Relaxed structures: AlPO4

Biaxial strain was applied to AlPO4 in the (11-20) plane. Positive strain is tensile. The atoms and the rest of the lattice relaxed, so that the only stress is the imposed one.

AlPO4 (P3121), -0.8% biaxial strain in the (11-20) plane, relaxed in r2SCAN (VASP) (doubtful):
{"group": "C2", "cell": {"a": 8.506, "b": 4.965, "c": 10.88, "beta": 90.0}, "sites": [["Al", "2a", 0, 0.5351, 0], ["Al", "4c", 0.2315, 0.232, 0.333], ["O", "4c", 0.0586, 0.3562, 0.3956], ["O", "4c", 0.0748, 0.3367, 0.8817], ["O", "4c", 0.1316, 0.7145, 0.5481], ["O", "4c", 0.1493, 0.7297, 0.0623], ["O", "4c", 0.2059, 0.9493, 0.7828], ["O", "4c", 0.2074, 0.9142, 0.2694], ["P", "2b", 0, 0.535, 0.5], ["P", "4c", 0.2313, 0.2324, 0.833]]}

AlPO4 (P3121), -0.8% biaxial strain in the (11-20) plane, relaxed in PBE (Quantum ESPRESSO):
{"group": "C2", "cell": {"a": 8.687, "b": 5.068, "c": 11.079, "beta": 90.0}, "sites": [["Al", "2a", 0, 0.5295, 0], ["Al", "4c", 0.2344, 0.2348, 0.333], ["O", "4c", 0.0633, 0.3509, 0.3984], ["O", "4c", 0.0803, 0.3336, 0.885], ["O", "4c", 0.1274, 0.7081, 0.5515], ["O", "4c", 0.1441, 0.7256, 0.0652], ["O", "4c", 0.2072, 0.9237, 0.2667], ["O", "4c", 0.2074, 0.9586, 0.7795], ["P", "2b", 0, 0.5286, 0.5], ["P", "4c", 0.2347, 0.2356, 0.833]]}

AlPO4 (P3121), -1.6% biaxial strain in the (11-20) plane, relaxed in r2SCAN (VASP) (doubtful):
{"group": "C2", "cell": {"a": 8.437, "b": 4.984, "c": 10.792, "beta": 90.0}, "sites": [["Al", "2a", 0, 0.536, 0], ["Al", "4c", 0.2301, 0.231, 0.3326], ["O", "4c", 0.0554, 0.3572, 0.3936], ["O", "4c", 0.0712, 0.3372, 0.8797], ["O", "4c", 0.1341, 0.7142, 0.546], ["O", "4c", 0.1523, 0.7294, 0.0602], ["O", "4c", 0.2044, 0.9498, 0.7823], ["O", "4c", 0.2061, 0.9135, 0.2695], ["P", "2b", 0, 0.5356, 0.5], ["P", "4c", 0.2297, 0.232, 0.8327]]}

AlPO4 (P3121), -1.6% biaxial strain in the (11-20) plane, relaxed in PBE (Quantum ESPRESSO):
{"group": "C2", "cell": {"a": 8.617, "b": 5.082, "c": 10.99, "beta": 90.0}, "sites": [["Al", "2a", 0, 0.5308, 0], ["Al", "4c", 0.2329, 0.2337, 0.3327], ["O", "4c", 0.0598, 0.3523, 0.3961], ["O", "4c", 0.0765, 0.3344, 0.8828], ["O", "4c", 0.1302, 0.7085, 0.5491], ["O", "4c", 0.1471, 0.7262, 0.063], ["O", "4c", 0.2061, 0.9218, 0.2672], ["O", "4c", 0.2061, 0.9579, 0.7796], ["P", "2b", 0, 0.5296, 0.5], ["P", "4c", 0.233, 0.235, 0.8327]]}

AlPO4 (P3121), -2.4% biaxial strain in the (11-20) plane, relaxed in r2SCAN (VASP) (doubtful):
{"group": "C2", "cell": {"a": 8.369, "b": 5.004, "c": 10.704, "beta": 90.0}, "sites": [["Al", "2a", 0, 0.5368, 0], ["Al", "4c", 0.2288, 0.2301, 0.3322], ["O", "4c", 0.0523, 0.3581, 0.3918], ["O", "4c", 0.0676, 0.3375, 0.8779], ["O", "4c", 0.1365, 0.7138, 0.5441], ["O", "4c", 0.155, 0.7289, 0.0582], ["O", "4c", 0.2029, 0.9505, 0.7817], ["O", "4c", 0.2048, 0.913, 0.2694], ["P", "2b", 0, 0.536, 0.5], ["P", "4c", 0.2281, 0.2316, 0.8324]]}

AlPO4 (P3121), -2.4% biaxial strain in the (11-20) plane, relaxed in PBE (Quantum ESPRESSO):
{"group": "C2", "cell": {"a": 8.547, "b": 5.099, "c": 10.901, "beta": 90.0}, "sites": [["Al", "2a", 0, 0.5319, 0], ["Al", "4c", 0.2314, 0.2327, 0.3323], ["O", "4c", 0.0564, 0.3535, 0.3941], ["O", "4c", 0.0729, 0.335, 0.8807], ["O", "4c", 0.1329, 0.7085, 0.5469], ["O", "4c", 0.1501, 0.7264, 0.0608], ["O", "4c", 0.2048, 0.9578, 0.7794], ["O", "4c", 0.2049, 0.9205, 0.2676], ["P", "2b", 0, 0.5304, 0.5], ["P", "4c", 0.2315, 0.2345, 0.8323]]}

AlPO4 (P3121), -2.4% biaxial strain in the (11-20) plane, other dimensions held, relaxed in r2SCAN (VASP) (doubtful):
{"group": "C2", "cell": {"a": 8.369, "b": 4.951, "c": 10.704, "beta": 90.0}, "sites": [["Al", "2a", 0, 0.5392, 0], ["Al", "4c", 0.2284, 0.2293, 0.3325], ["O", "4c", 0.052, 0.3594, 0.3917], ["O", "4c", 0.0673, 0.3385, 0.8775], ["O", "4c", 0.1365, 0.7188, 0.5438], ["O", "4c", 0.1553, 0.7329, 0.058], ["O", "4c", 0.2028, 0.9441, 0.7844], ["O", "4c", 0.2052, 0.9076, 0.2713], ["P", "2b", 0, 0.5391, 0.5], ["P", "4c", 0.2277, 0.2302, 0.8327]]}

AlPO4 (P3121), -2.4% biaxial strain in the (11-20) plane, other dimensions held, relaxed in PBE (Quantum ESPRESSO):
{"group": "C2", "cell": {"a": 8.547, "b": 5.056, "c": 10.901, "beta": 90.0}, "sites": [["Al", "2a", 0, 0.5338, 0], ["Al", "4c", 0.2311, 0.232, 0.3326], ["O", "4c", 0.0561, 0.3545, 0.3939], ["O", "4c", 0.0725, 0.3361, 0.8803], ["O", "4c", 0.133, 0.7122, 0.5466], ["O", "4c", 0.1505, 0.7295, 0.0605], ["O", "4c", 0.2047, 0.9527, 0.7816], ["O", "4c", 0.2051, 0.9163, 0.2691], ["P", "2b", 0, 0.5327, 0.5], ["P", "4c", 0.2311, 0.2334, 0.8326]]}
